Relaxed structures: Sr2Ag2NiO2Se2

Films of Sr2Ag2NiO2Se2 with (100) faces were cut to different thicknesses. Each has the bulk's composition, and bare surfaces. The in-plane lattice was held at the bulk's, and all atoms relaxed.

The (100) surface of Sr2Ag2NiO2Se2 (I4/mmm), 4.0 Å film, spin-polarized, relaxed in r2SCAN:
18
Lattice="19.5131 0 0 0 4.0854 0 0 0 14.9779" pbc="T T F"
O 9.757 0 3.472
Ni 9.757 2.043 3.513
Sr 8.122 0 5.272
Sr 11.391 0 5.272
Se 5.732 2.043 5.406
Se 13.781 2.043 5.406
O 9.757 2.043 5.465
Ag 5.02 0 6.665
Ag 14.493 0 6.665
Ag 4.736 2.043 8.313
Ag 14.777 2.043 8.313
O 0 0 9.513
Se 4.025 0 9.572
Se 15.489 0 9.572
Sr 1.635 2.043 9.706
Sr 17.878 2.043 9.706
Ni 0 0 11.465
O 0 2.043 11.505

The (100) surface of Sr2Ag2NiO2Se2 (I4/mmm), 4.0 Å film, spin-polarized, relaxed in PBEsol:
18
Lattice="19.9624 0 0 0 3.9569 0 0 0 14.9779" pbc="T T F"
O 9.981 0 3.524
Ni 9.981 1.978 3.629
Sr 8.351 0 5.311
Sr 11.611 0 5.311
Se 5.912 1.978 5.381
Se 14.051 1.978 5.381
O 9.981 1.978 5.574
Ag 5.265 0 6.688
Ag 14.697 0 6.688
Ag 4.716 1.978 8.29
Ag 15.247 1.978 8.29
O 0 0 9.403
Se 4.069 0 9.597
Se 15.893 0 9.597
Sr 1.63 1.978 9.667
Sr 18.332 1.978 9.667
Ni 0 0 11.349
O 0 1.978 11.454

The (100) surface of Sr2Ag2NiO2Se2 (I4/mmm), 5.9 Å film, spin-polarized, relaxed in r2SCAN:
27
Lattice="19.5131 0 0 0 4.0854 0 0 0 16.9557" pbc="T T F"
Se 6.542 2.043 6.086
Se 12.971 2.043 6.086
O 0 0 6.381
Ni 9.757 2.043 6.512
Ag 5.047 0 6.634
O 9.757 0 6.588
Ag 14.466 0 6.634
Sr 1.617 2.043 6.621
Sr 17.896 2.043 6.621
Ni 0 0 8.478
Se 2.948 0 8.478
Sr 8.18 0 8.478
Sr 11.333 0 8.478
Se 16.565 0 8.478
O 0 2.043 8.478
Ag 5.581 2.043 8.478
O 9.757 2.043 8.478
Ag 13.932 2.043 8.478
Ag 5.047 0 10.322
Ag 14.466 0 10.322
Sr 1.617 2.043 10.335
Sr 17.896 2.043 10.335
O 9.757 0 10.368
Ni 9.757 2.043 10.443
O 0 0 10.575
Se 6.542 2.043 10.87
Se 12.971 2.043 10.87

The (100) surface of Sr2Ag2NiO2Se2 (I4/mmm), 5.9 Å film, spin-polarized, relaxed in PBEsol:
27
Lattice="19.9624 0 0 0 3.9569 0 0 0 16.9557" pbc="T T F"
Se 6.515 1.978 6.05
Se 13.447 1.978 6.05
O 0 0 6.506
O 9.981 0 6.587
Ni 9.981 1.978 6.602
Ag 5.019 0 6.669
Ag 14.944 0 6.669
Sr 1.637 1.978 6.692
Sr 18.326 1.978 6.692
Ni 0 0 8.478
Se 3.093 0 8.478
Sr 8.338 0 8.478
Sr 11.624 0 8.478
Se 16.87 0 8.478
O 0 1.978 8.478
Ag 5.759 1.978 8.478
O 9.981 1.978 8.478
Ag 14.204 1.978 8.478
Ag 5.019 0 10.287
Ag 14.944 0 10.287
Sr 1.637 1.978 10.264
Sr 18.326 1.978 10.264
O 9.981 0 10.368
Ni 9.981 1.978 10.354
O 0 0 10.45
Se 6.515 1.978 10.906
Se 13.447 1.978 10.906

The (100) surface of Sr2Ag2NiO2Se2 (I4/mmm), 7.9 Å film, spin-polarized, relaxed in r2SCAN:
36
Lattice="19.5131 0 0 0 4.0854 0 0 0 18.9336" pbc="T T F"
O 0 0 6.153
Sr 1.635 2.043 6.406
Se 7.109 2.043 6.42
Se 12.405 2.043 6.42
Sr 17.879 2.043 6.406
Ag 5.542 0 6.586
Ag 13.971 0 6.586
Ni 9.757 2.043 6.902
O 9.757 0 7.012
Se 3.254 0 8.006
Se 16.259 0 8.006
Ni 0 0 8.113
O 0 2.043 8.11
Ag 5.245 2.043 8.501
Ag 14.268 2.043 8.501
Sr 8.143 0 8.722
Sr 11.37 0 8.722
O 9.757 2.043 8.952
O 0 0 9.982
Sr 1.613 2.043 10.212
Sr 17.9 2.043 10.212
Ag 4.511 0 10.433
Ag 15.002 0 10.433
O 9.757 0 10.823
Ni 9.757 2.043 10.82
Se 6.502 2.043 10.928
Se 13.011 2.043 10.928
O 0 2.043 11.922
Ni 0 0 12.031
Ag 4.214 2.043 12.348
Ag 15.299 2.043 12.348
Se 2.648 0 12.513
Sr 8.122 0 12.528
Sr 11.391 0 12.528
Se 16.865 0 12.513
O 9.757 2.043 12.781

The (100) surface of Sr2Ag2NiO2Se2 (I4/mmm), 7.9 Å film, spin-polarized, relaxed in PBEsol:
36
Lattice="19.9624 0 0 0 3.9569 0 0 0 18.9336" pbc="T T F"
O 0 0 5.896
Sr 1.641 1.978 6.227
Sr 18.322 1.978 6.227
Se 7.555 1.978 6.569
Se 12.408 1.978 6.569
Ag 5.919 0 6.746
Ag 14.044 0 6.746
Ni 9.981 1.978 7.039
O 9.981 0 7.248
Se 3.496 0 7.802
Se 16.466 0 7.802
Ni 0 0 7.87
O 0 1.978 7.885
Ag 5.521 1.978 8.62
Ag 14.442 1.978 8.62
Sr 8.376 0 8.985
Sr 11.587 0 8.985
O 9.981 1.978 9.233
O 0 0 9.7
Sr 1.606 1.978 9.948
Sr 18.357 1.978 9.948
Ag 4.461 0 10.314
Ag 15.502 0 10.314
O 9.981 0 11.049
Se 6.485 1.978 11.131
Ni 9.981 1.978 11.063
Se 13.477 1.978 11.131
O 0 1.978 11.686
Ni 0 0 11.894
Ag 4.063 1.978 12.187
Ag 15.9 1.978 12.187
Se 2.427 0 12.364
Se 17.536 0 12.364
Sr 8.341 0 12.707
Sr 11.622 0 12.707
O 9.981 1.978 13.038
